Hexagonal Tb2Ni12As7 from first principles

The starting structure is Materials Project mp-867324.

Method
VASP relaxed the atoms and the lattice in PBE, with PBE PAW potentials (Ni_pv, As, Tb_3), a 520 eV cutoff, Gaussian smearing of 0.1 eV and 3×3×7 k-points along the computed cell's own vectors. The spins are collinear and spin–orbit coupling is left out, so no moment has an orbital part. An atom's moment is the part within a sphere round it, so the atoms' moments needn't add up to the cell's.

Computing times, on virtual CPUs of a shared Intel Xeon server
Method | k-points | Work | Runs | Total CPU time
PBE (VASP) | 3×3×7 | 1 cell of 21 atoms, relaxed | 4 | 2.9 h
A total includes any relaxation, mostly from another method's geometry, and further runs for band edges, spin states, other properties or references, whose cells and meshes can differ.

The 4f electrons of Tb are frozen in the core, as in Tb³⁺, so no computed moment includes theirs. By Hund's rules the free ion has 9 μB, from spin and orbit together, and a crystal's field can lower that. The PBE formation energy is against the pure elements, each relaxed by the same method, and has no fitted corrections. In a test on known compounds, such values lay typically 0.05 eV per atom from measured enthalpies, and over 0.18 in one case of ten. It doesn't show whether the crystal is stable against other compounds.

Structure
The crystal is hexagonal (P-6). Its 21-atom cell in POSCAR format:
Tb2Ni12As7
1.0
9.3475 0 0
-4.6737 8.0952 0
0 0 3.8429
Ni As Tb
12 7 2
Direct
0.0433 0.7584 0.5
0.2416 0.2849 0.5
0.7151 0.9567 0.5
0.1049 0.3903 0
0.6097 0.7146 0
0.2854 0.8951 0
0.8762 0.4291 0.5
0.5709 0.4471 0.5
0.5529 0.1238 0.5
0.8175 0.6134 0
0.3866 0.204 0
0.796 0.1825 0
0.6667 0.3333 0
0.7747 0.7395 0.5
0.2605 0.0352 0.5
0.9648 0.2253 0.5
0.0698 0.6203 0
0.3797 0.4495 0
0.5505 0.9302 0
0 0 0
0.3333 0.6667 0.5

Spin moments in μB, without the 4f electrons of Tb, in the same order of atoms:
PBE: 0.00 0.00 0.00 0.00 0.00 0.00 0.00 0.00 0.00 0.00 0.00 0.00 0.00 0.00 0.00 0.00 0.00 0.00 0.00 0.00 0.00

Results
Property | Method and value
Net spin moment of the 21-atom cell, without the 4f electrons of Tb | PBE gives 0.00 μB
Formation energy | PBE gives −0.535 eV/atom
Volume | PBE gives 13.85 Å³ per atom

In PBE the state given has no atom with a moment of 0.1 μB or more, and no gap or one of under 0.1 eV. Its spins started with sizes of 1.5 μB on Ni. The crystal was first relaxed from a start with parallel spins, and two other patterns of signs were then tried at that geometry. Both ended with much the same moments as the first. An order that wasn't tried may lie lower. The relaxation kept the symmetry of the atoms and their starting spins. Any distortions of under 0.02 Å were then averaged out.